Sr2MnFeO5 (Fmmm)

The starting structure is that of Sr2MnGaO5 (C2/m), with Ga replaced by Fe.

Method
VASP relaxed the atoms and the lattice in PBE+U, with PBE PAW potentials (O, Mn_pv, Fe_pv, Sr_sv), a 520 eV cutoff, Gaussian smearing of 0.05 eV, U = 3.9 eV on Mn d, U = 5.3 eV on Fe d and 6×6×6 k-points along the computed cell's own vectors. r2SCAN was run once at that geometry, with no U, from the same starting spins. The spins are collinear and spin–orbit coupling is left out, so no moment has an orbital part. An atom's moment is the part within a sphere round it, so the atoms' moments needn't add up to the cell's. In a test, such moments on V to Ni lay typically 0.2 to 0.4 μB from measured ordered moments. In a test, a search of spin orders like the one below ended with antiparallel spins for three in four known antiferromagnets, and with parallel ones for seven in eight ferromagnets.

Computing times, on virtual CPUs of a shared Intel Xeon server
Method | k-points | Work | Runs | Total CPU time
PBE+U (VASP) | 6×6×6 | 1 cell of 18 atoms, relaxed | 8 | 9.5 h
r2SCAN (VASP) | 6×6×6 | 1 cell of 18 atoms, fixed geometry | 1 | 2.4 h
A total includes any relaxation, mostly from another method's geometry, and further runs for band edges, spin states, other properties or references, whose cells and meshes can differ.

In a metal, r2SCAN tends to overstate moments. The PBE+U formation energy is against the pure elements, each relaxed by the same method but with no U on Mn or Fe. It includes the fitted corrections of Wang et al. (2021) that the Materials Project uses: −0.687 eV for each O, −1.668 eV for each Mn and −2.256 eV for each Fe. In a test on known compounds, such values lay typically 0.05 eV per atom from measured enthalpies, and over 0.18 in one case of ten. It doesn't show whether the crystal is stable against other compounds.

Results
Net spin moment of the 18-atom cell: PBE+U gives 1.94 μB, r2SCAN gives 1.96 μB
Formation energy: PBE+U gives −2.480 eV/atom
Volume: PBE+U gives 14.03 Å³ per atom

In PBE+U the state given has antiparallel spins that don't cancel, and no gap or one of under 0.1 eV. Its spins started with sizes of 5 μB on Mn and 5 μB on Fe. The crystal was first relaxed from a start with parallel spins, and two other patterns of signs were then tried at that geometry. The lower lay 23 meV per atom of Fe or Mn below the first state, so it was relaxed in its turn and is the one given. The first had parallel spins, with a net moment of 18.00 μB for this cell. An order that wasn't tried may lie lower. The relaxation kept the symmetry of the atoms and their starting spins. Any distortions of under 0.02 Å were then averaged out. The crystal started in the space group C2/m and ended in Fmmm. That change may belong to this one state at 0 K, and need not be seen in a sample.

Structure
The crystal is orthorhombic, Fmmm (No. 69), with a = 7.782 Å, b = 7.887 Å, c = 16.459 Å. These and the sites are of the conventional cell, and the computed one has 18 atoms.

Element | Site | Position | Spin moment in PBE+U (μB) | Spin moment in r2SCAN (μB)
O | 8i | 0, 0, 0.2578 | 0.03 | −0.02
O | 8f | 1/4, 1/4, 1/4 | 0.03 | −0.01
O | 8h | 0, 0.3288, 0 | 0.25 | 0.32
O | 16n | 0.2269, 0, 0.1065 | 0.13 | 0.17
Mn | 8d | 1/4, 0, 1/4 | −3.83 | −3.68
Fe | 8g | 0.3159, 0, 0 | 4.16 | 3.93
Sr | 16m | 0, 0.2365, 0.1402 | 0.00 | 0.00